Cubic WCoNi2 from first principles

WCoNi2 was built from FeCoNi2 (F-43m; itself made from Ni3Fe by substitution) by replacing Fe by W.

The geometry is from PBEsol (GPAW, 650 eV cutoff) under symmetry constraints. Values from the machine-learned potential SevenNet-l3i5 follow a separate relaxation.

Computing times, on virtual CPUs of a shared server
Method | k-points | One run
PBEsol (GPAW) | 11×11×11 | 91 s on 2 CPUs
rSCAN (VASP) | 11×11×11 | not given
SevenNet-l3i5 | n/a | 1 s on 1 CPU
One run is the wall time to compute the 4-atom cell from scratch, at fixed geometry with those k-points, plus any analysis of its bands, orbitals and charges, which differs between methods.

A machine-learned potential finds that this structure, once disturbed, distorts and gains at least 165 meV per atom. The density of states is a broadened average over interpolated bands, and can be 20% or more from the value at the Fermi level itself. The properties listed below are for a state with no moment on Co or Ni. The Fermi velocity is from interpolated bands, which at times puts it 10 to 20% too low.

Formation energy (eV/atom): PBEsol gives 0.057, SevenNet-l3i5 gives −0.014
Volume per atom (Å³): PBEsol gives 11.58, SevenNet-l3i5 gives 12.04
Density of states at E_F (states/eV per atom): PBEsol gives 1.13
Mean Fermi velocity (10⁵ m/s): PBEsol gives 2.0

It has no band gap in PBEsol, and the states at the Fermi level are mainly Ni d and Co d.

At 0 K, SevenNet-l3i5 finds it unstable against strain. In PBEsol it is unstable against its elements.

The crystal is cubic (F-43m). Its primitive cell in JSON:
{"lattice_angstrom": [[0.0, 2.8501, 2.8501], [2.8501, 0.0, 2.8501], [2.8501, 2.8501, 0.0]], "species": ["W", "Co", "Ni", "Ni"], "fractional": [[0.0, 0.0, 0.0], [0.25, 0.25, 0.25], [0.75, 0.75, 0.75], [0.5, 0.5, 0.5]]}